Orthorhombic TaSbSe5 from first principles

TaSbSe5 was built from TaNbO5 (Cmcm; itself made from Ta2O5 by substitution) by replacing Nb by Sb, then replacing O by Se.

Method
VASP relaxed the cell in PBE, with PBE PAW potentials (Se, Sb, Ta_pv), a 520 eV cutoff, Gaussian smearing of 0.1 eV. A copy was also relaxed with the machine-learned potential MACE-MPA-0.

Computing times, on virtual CPUs of a shared server
Method | k-points | One run
PBE (VASP) | 5×5×4 | 4.3 min on 8 CPUs
MACE-MPA-0 | n/a | under 1 s on 1 CPU
One run is the wall time to compute the 14-atom cell from scratch, at fixed geometry with those k-points, plus any analysis of its bands, orbitals and charges, which differs between methods.

An atom moved by 1.3 Å as the cell relaxed, so its bonds may not be those that it was built with. The cell's proportions changed by 55% as it relaxed. A machine-learned potential finds that this structure, once disturbed, distorts and gains at least 222 meV per atom. The density of states is a broadened average over interpolated bands, and can be 20% or more from the value at the Fermi level itself.

Structure
{"space_group": "Cmcm (No. 63)", "abc_angstrom": [8.491, 16.28, 9.663], "angles": [90, 90, 90], "sites": [["Se", "4c", 0, 0.3147, 0.25], ["Se", "8g", 0.1925, 0.037, 0.75], ["Se", "4b", 0, 0.5, 0], ["Se", "4a", 0, 0, 0], ["Sb", "4c", 0, 0.0898, 0.25], ["Ta", "4c", 0, 0.4566, 0.25]]}

Stability
At 0 K, MACE-MPA-0 finds it unstable, with imaginary vibration at the zone centre (down to 66i cm⁻¹).

Properties
Property | PBE | MACE-MPA-0
Formation energy (eV/atom) | −0.044 | 0.002
Volume per atom (Å³) | 47.70 | 44.49
Density of states within 0.4 eV of E_F (states/eV per atom) | 0.40 | n/a

It has no band gap in PBE, and the states at the Fermi level are mainly Se p.